Tetragonal NaAlTiSe4 from first principles

NaAlTiSe4 was modelled from AgAlSnSe4 (I-4) by replacing Sn by Ti, then replacing Ag by Na.

HSE06: hybrid DFT (VASP), gave the structure
r2SCAN: meta-GGA DFT (VASP), relaxed for itself
SevenNet-l3i5+D3(BJ): machine-learned potential, relaxed for itself

Computing times, on virtual CPUs of a shared AMD EPYC server
Method | k-points | One run
HSE06 (VASP) | 2×2×2 | 5.1 min on 1 CPU
r2SCAN (VASP) | 6×6×6 | 3.1 min on 4 CPUs
SCAN (VASP) | 6×6×6 | 3.6 min on 4 CPUs
CAM-B3LYP (VASP) | 3×3×3 | 5.1 min on 4 CPUs
SevenNet-l3i5+D3(BJ) | n/a | under 1 s on 1 CPU
One run is the wall time to compute the 7-atom cell from scratch, at fixed geometry with those k-points, plus any analysis of its bands, orbitals and charges, which differs between methods. Semilocal runs correct the energies, forces and stresses of HSE06 (VASP) for a coarse k-mesh, and a single run's time leaves them out.

The cell's proportions changed by 25% as it relaxed. Optical values are for the mean permittivity over polarisations, from direct transitions, broadened by 0.1 eV or more, and lack excitons, local fields and phonons. They have a k-mesh of their own (10×10×10), which can leave them a few per cent off. For HSE06 they come from its own bands, often on a coarser mesh. The onset of absorption is not the band gap. In tests on known crystals, it was typically 23% too low in PBEsol and 8% too low in r2SCAN, but 9% too high with the hybrid HSE06. The HSE06 k-mesh is coarse, which can put its gap about 0.1 eV off.

The crystal is tetragonal (I-4). Its primitive cell in JSON:
{"lattice_angstrom": [[-3.2043, 3.2043, 4.9878], [3.2043, -3.2043, 4.9878], [3.2043, 3.2043, -4.9878]], "species": ["Al", "Se", "Se", "Se", "Se", "Na", "Ti"], "fractional": [[0.25, 0.75, 0.5], [0.1705, 0.6048, 0.043], [0.3952, 0.4382, 0.5657], [0.5618, 0.1275, 0.957], [0.8725, 0.8295, 0.4343], [0.0, 0.0, 0.0], [0.5, 0.5, 0.0]]}

Band gap (eV): HSE06 gives 2.51, r2SCAN gives 1.81
Formation energy (eV/atom): HSE06 gives −1.106, r2SCAN gives −1.142, SevenNet-l3i5+D3(BJ) gives −0.919
Volume per atom (Å³): HSE06 gives 29.27, r2SCAN gives 29.14, SevenNet-l3i5+D3(BJ) gives 27.24
Onset of strong absorption (10 per μm), in eV: HSE06 gives 3.00, r2SCAN gives 2.29

In HSE06 the gap is indirect; the valence edge is mainly Se p; the conduction edge is mainly Ti d. CAM-B3LYP typically makes a semiconductor's gap 2.5 eV too wide. The hybrid CAM-B3LYP in the program VASP disagrees on the band gap, giving 5.31 eV.

At 0 K, PBEsol in the program VASP finds no imaginary vibration at the zone centre, though SevenNet-l3i5+D3(BJ) finds a vibration that is very soft or unstable.